MgCd2Zn3S6 (Pmm2)

This crystal was built from MgCd2Zn3Te6 (Pmm2; itself made from CdTe by substitution) by replacing Te by S.

How was it computed?
We optimised the atoms and lattice with plane-wave r2SCAN in our DFT code, keeping the symmetry. We then ran the hybrid HSE06 (our DFT code) on the result.

Computing times, on virtual CPUs of a shared AMD EPYC server
Method | k-points | One run
r2SCAN (our DFT code) | 7×7×2 | 98 s on 1 CPU
GLLB-SC (GPAW) | 7×7×2 | not given
HSE06 (our DFT code) | 4×4×1 | 72 s on 1 CPU
DD-RSH-CAM (our DFT code) | 4×4×1 | 86 s on 1 CPU
One run is the wall time to compute the 12-atom cell from scratch, at fixed geometry with those k-points, plus any analysis of its bands, orbitals and charges, which differs between methods. One run of DD-RSH-CAM (our DFT code) leaves out the run for its permittivity.

The formation energy's elemental references include the S8 molecule. For the thermal conductivity, force constants were fitted to randomly displaced supercells, with k-meshes of their own, for the phonons' Boltzmann equation with three-phonon, four-phonon and isotope scattering. The crystal is perfect, ordered and at its 0 K volume, and conduction and scattering by electrons are left out. With r2SCAN or PBEsol, half of about 90 measured crystals came within a fifth and nine in ten within a factor of 2, not counting the softest and most anharmonic, for which no value is given. A random alloy can conduct several times less than an ordered one, and tens of times less if its masses differ widely. A learned potential lacks long-range dipole forces, and is typically 10 to 25% from DFT.

Where are the atoms?
The crystal is orthorhombic (Pmm2). Its primitive cell in JSON:
{"lattice_angstrom": [[3.9365, 0.0, 0.0], [0.0, 3.9387, 0.0], [0.0, 0.0, 16.9479]], "species": ["Mg", "Zn", "Zn", "Zn", "Cd", "Cd", "S", "S", "S", "S", "S", "S"], "fractional": [[0.5, 0.5, 0.8224], [0.5, 0.5, 0.1696], [0.5, 0.5, 0.5082], [0.0, 0.0, 0.6607], [0.0, 0.0, 0.0004], [0.0, 0.0, 0.3389], [0.5, 0.0, 0.2454], [0.0, 0.5, 0.4322], [0.5, 0.0, 0.5843], [0.0, 0.5, 0.7373], [0.5, 0.0, 0.9068], [0.0, 0.5, 0.0937]]}

What does the calculation predict?
Property | r2SCAN | HSE06
Band gap (eV) | 2.25 | 2.86
Formation energy (eV/atom) | −1.036 | n/a
Volume per atom (Å³) | 21.90 | n/a
Mean lattice thermal conductivity at 300 K (W/(m K)) | 8.91 | n/a

In r2SCAN the gap is direct; the valence edge is mainly S p; the conduction edge is mainly S s, Cd s and Zn s.

What is known of its stability?
At 0 K, r2SCAN finds no imaginary vibration at the zone centre.